Crystal record: CsNaH2O2 (Pm)

This crystal was derived from RbNaH2O2 (Pm; itself made from NaOH by substitution) by replacing Rb by Cs.

VASP relaxed the cell in PBEsol, with PBE PAW potentials (H, O, Na_pv, Cs_sv), a 520 eV cutoff, Gaussian smearing of 0.02 eV. That geometry also served for the hybrid HSE06@PBE (GPAW). A copy was also relaxed with the machine-learned potential MACE-MPA-0.

Computing times, on virtual CPUs of a shared server
Method | k-points | One run
PBEsol (VASP) | 6×6×5 | not given
HSE06@PBE (GPAW) | 4×4×3 | 2.3 min on 2 CPUs
MACE-MPA-0 | n/a | under 1 s on 1 CPU
One run is the wall time to compute the 6-atom cell from scratch, at fixed geometry with those k-points, plus any analysis of its bands, orbitals and charges, which differs between methods.

The crystal is monoclinic, Pm (No. 6), with a = 4.601 Å, b = 4.116 Å, c = 5.995 Å, β = 108.2°. Its sites are H 1a (0.560, 0, 0.608), 1b (0.499, 1/2, 0.406); O 1b (0.586, 1/2, 0.277), 1a (0.588, 0, 0.776); Na 1a (0.673, 0, 0.153); Cs 1b (0.096, 1/2, 0.779).

At 0 K, MACE-MPA-0 finds almost no stiffness against one strain.

Property | Method and value
Band gap (eV) | PBEsol gives 2.53, HSE06@PBE gives 4.20
Formation energy (eV/atom) | PBEsol gives −1.301, MACE-MPA-0 gives −1.386
Volume per atom (Å³) | PBEsol gives 17.97, MACE-MPA-0 gives 20.46
Harmonic-mean electron mass (m_e) | PBEsol gives 0.483

In PBEsol the gap is indirect; the valence edge is mainly O p.